Relaxed structures: Au2Cu

In Au2Cu, one Cu atom in 9 was replaced by Fe, Ni or Zn. All runs used one cell of 27 atoms, in which the atoms and the lattice relaxed.

Fe substituting for Cu in Au2Cu (P-3m1), 1 in 9, spin-polarized, relaxed in PBE (VASP):
{"group": "R-3m", "cell": {"a": 8.712, "c": 20.06}, "sites": [["Au", "18h", 0.1105, 0.5553, 0.7715], ["Au", "18h", 0.1108, 0.2215, 0.7715], ["Au", "18h", 0.111, 0.2219, 0.4379], ["Cu", "6c", 0, 0, 0.3333], ["Cu", "18f", 0, 0.3319, 0], ["Fe", "3a", 0, 0, 0]]}

Ni substituting for Cu in Au2Cu (P-3m1), 1 in 9, relaxed in PBE (VASP):
{"group": "R-3m", "cell": {"a": 8.687, "c": 20.065}, "sites": [["Au", "18h", 0.1106, 0.2213, 0.1049], ["Au", "18h", 0.1109, 0.2218, 0.7714], ["Au", "18h", 0.111, 0.5555, 0.1043], ["Cu", "6c", 0, 0, 0.3332], ["Cu", "18f", 0, 0.3287, 0], ["Ni", "3a", 0, 0, 0]]}

Zn substituting for Cu in Au2Cu (P-3m1), 1 in 9, relaxed in PBE (VASP):
{"group": "R-3m", "cell": {"a": 8.686, "c": 20.226}, "sites": [["Au", "18h", 0.1101, 0.555, 0.7705], ["Au", "18h", 0.111, 0.2219, 0.7714], ["Au", "18h", 0.1111, 0.2221, 0.4386], ["Cu", "6c", 0, 0, 0.3336], ["Cu", "18f", 0, 0.3389, 0], ["Zn", "3a", 0, 0, 0]]}
